Relaxed structures: HfMoN2

The amount of Zr in HfMoN2 was varied, by putting it in place of one Hf atom in cells of 36 and 16 atoms. In each cell the atoms and the lattice relaxed.

Zr substituting for Hf in HfMoN2 (P-6m2), 11.1% Zr, relaxed in PBEsol (VASP):
{"group": "R3m", "cell": {"a": 8.929, "c": 16.51}, "sites": [["Hf", "3a", 0, 0, 0.0559], ["Hf", "3a", 0, 0, 0.3891], ["Hf", "18c", 0.0001, 0.3333, 0.7222], ["Mo", "9b", 0.2211, 0.1106, 0.8881], ["Mo", "9b", 0.2219, 0.1109, 0.2228], ["Mo", "9b", 0.222, 0.111, 0.5558], ["N", "9b", 0.1075, 0.5537, 0.3003], ["N", "9b", 0.1079, 0.5539, 0.4771], ["N", "9b", 0.1109, 0.2217, 0.9681], ["N", "9b", 0.111, 0.2219, 0.4762], ["N", "9b", 0.111, 0.5555, 0.81], ["N", "9b", 0.111, 0.2221, 0.3015], ["Zr", "3a", 0, 0, 0.7218]]}

Zr substituting for Hf in HfMoN2 (P-6m2), 25% Zr, relaxed in PBEsol (VASP):
{"group": "P-6m2", "cell": {"a": 5.955, "c": 5.513}, "sites": [["Hf", "3k", 0.1667, 0.3335, 0.5], ["Mo", "1c", "1/3", "2/3", 0], ["Mo", "3j", 0.3359, 0.1679, 0], ["N", "2g", 0, 0, 0.2367], ["N", "6n", 0.0042, 0.5021, 0.2353], ["Zr", "1f", "2/3", "1/3", 0.5]]}
